Triclinic Mg2Pb2TeSSe2 from first principles

Mg2Pb2TeSSe2 was built from MgPbSSe (C2/m; itself made from PbSe by substitution) by replacing 50% of the S by Te in an ordered pattern.

How was it computed?
We optimised the atoms and lattice with plane-wave HSE06 in VASP, keeping the symmetry. For comparison we relaxed it with r2SCAN (VASP) and the machine-learned potential SevenNet-l3i5.

Computing times, on virtual CPUs of a shared Intel Xeon server
Method | k-points | One run
HSE06 (VASP) | 2×2×2 | 6.3 min on 12 CPUs
r2SCAN (VASP) | 4×4×4 | 4.7 min on 12 CPUs
LAK (VASP) | 4×4×4 | 13 min on 4 CPUs
LMBJ (VASP) | 4×4×4 | 6 min on 4 CPUs
r2SCANh (VASP) | 2×2×2 | 5.2 min on 8 CPUs
SevenNet-l3i5 | n/a | under 1 s on 1 CPU
One run is the wall time to compute the 16-atom cell from scratch, at fixed geometry with those k-points, plus any analysis of its bands, orbitals and charges, which differs between methods. Semilocal runs correct the energies, forces and stresses of HSE06 (VASP) for a coarse k-mesh, and a single run's time leaves them out.

Spin-orbit coupling is left out of the properties listed below, though the crystal holds Pb and Te. The formation energy's elemental references include the S8 molecule. The HSE06 k-mesh is coarse, which can put its gap about 0.05 eV off.

Where are the atoms?
Triclinic, P-1 (No. 2), with a = 7.348 Å, b = 8.202 Å, c = 8.228 Å, α = 119.7°, β = 90.6°, γ = 105.6°
Mg 1a (0, 0, 0), 1c (0, 1/2, 0), 1g (0, 1/2, 1/2), 1b (0, 0, 1/2)
S 2i (0.202, 0.228, 0.375)
Te 2i (0.236, 0.743, 0.372)
Se 2i (0.808, 0.265, 0.132), 2i (0.228, 0.242, 0.869)
Pb 2i (0.538, 0.515, 0.261), 2i (0.484, 0.006, 0.237)

What is known of its stability?
At 0 K, SevenNet-l3i5 finds a vibration that is very soft or unstable. Its HSE06 energy of mixing from MgPbSSe and MgPbTeSe in the C2/m structure is +27 meV/atom.

What does the calculation predict?
Band gap (eV): HSE06 gives 1.41, r2SCAN gives 1.22
Formation energy (eV/atom): HSE06 gives −0.861, r2SCAN gives −0.930, SevenNet-l3i5 gives −0.779
Volume per atom (Å³): HSE06 gives 25.53, r2SCAN gives 25.66, SevenNet-l3i5 gives 26.16
Bulk modulus (GPa): SevenNet-l3i5 gives 45

In HSE06 the gap is direct in this ordered cell. PBEsol in the program VASP disagrees on the band gap, giving 0.76 eV.